Relaxed structures: ScIn2GaN4

One point defect at a time was put into ScIn2GaN4: In vacancy (site 1 of 2); H interstitial. The perfect cell has 32 atoms. Its lattice was held, and the atoms relaxed.

A neutral In vacancy (site 1 of 2) in ScIn2GaN4 (P3m1), 32-atom cell, spin-polarized, relaxed in PBEsol (VASP):
{"group": "P3m1", "cell": {"a": 6.872, "c": 11.068}, "sites": [["Ga", "1b", "1/3", "2/3", 0.0021], ["Ga", "3d", 0.3303, 0.1652, 0.0017], ["In", "1a", 0, 0, 0.7501], ["In", "3d", 0.0056, 0.5028, 0.2479], ["In", "3d", 0.5, 0.0001, 0.756], ["N", "1a", 0, 0, 0.4617], ["N", "1a", 0, 0, 0.951], ["N", "1b", "1/3", "2/3", 0.1759], ["N", "1b", "1/3", "2/3", 0.6875], ["N", "3d", 0.001, 0.5005, 0.9527], ["N", "3d", 0.0026, 0.5013, 0.441], ["N", "3d", 0.3364, 0.1682, 0.6865], ["N", "3d", 0.3531, 0.1766, 0.174], ["Sc", "1b", "1/3", "2/3", 0.4985], ["Sc", "3d", 0.334, 0.167, 0.4962]]}

A neutral H interstitial in ScIn2GaN4 (P3m1), 32-atom cell, relaxed in PBEsol (VASP):
33
Lattice="6.8723 0 0 -3.4361 5.9516 0 0 0 11.0677" pbc="T T T"
Ga -0.073 1.974 0.046
Ga 3.405 1.974 0.046
Ga -1.77 4.903 0.039
Ga 1.666 4.936 0.067
N -0.07 1.961 1.991
N 3.402 1.961 1.991
N -1.77 4.864 1.987
N 1.666 4.934 2.013
In 1.666 0.919 2.514
In -0.041 3.929 2.75
In 3.373 3.929 2.75
In 5.102 0.963 2.757
H 1.666 2.166 4.482
N 1.666 1.166 4.815
N 5.102 0.977 4.945
N -0.083 3.975 4.941
N 3.415 3.975 4.941
Sc -1.77 5.044 5.491
Sc -0.152 2.023 5.633
Sc 3.484 2.023 5.633
Sc 1.666 4.949 5.567
N -1.77 4.99 7.544
N 1.666 4.954 7.616
N -0.059 1.981 7.662
N 3.391 1.981 7.662
In 1.666 0.992 8.447
In 5.102 0.969 8.445
In -0.066 3.986 8.403
In 3.398 3.986 8.403
N 1.666 0.963 10.624
N 5.102 0.965 10.604
N -0.052 3.949 10.578
N 3.384 3.949 10.578
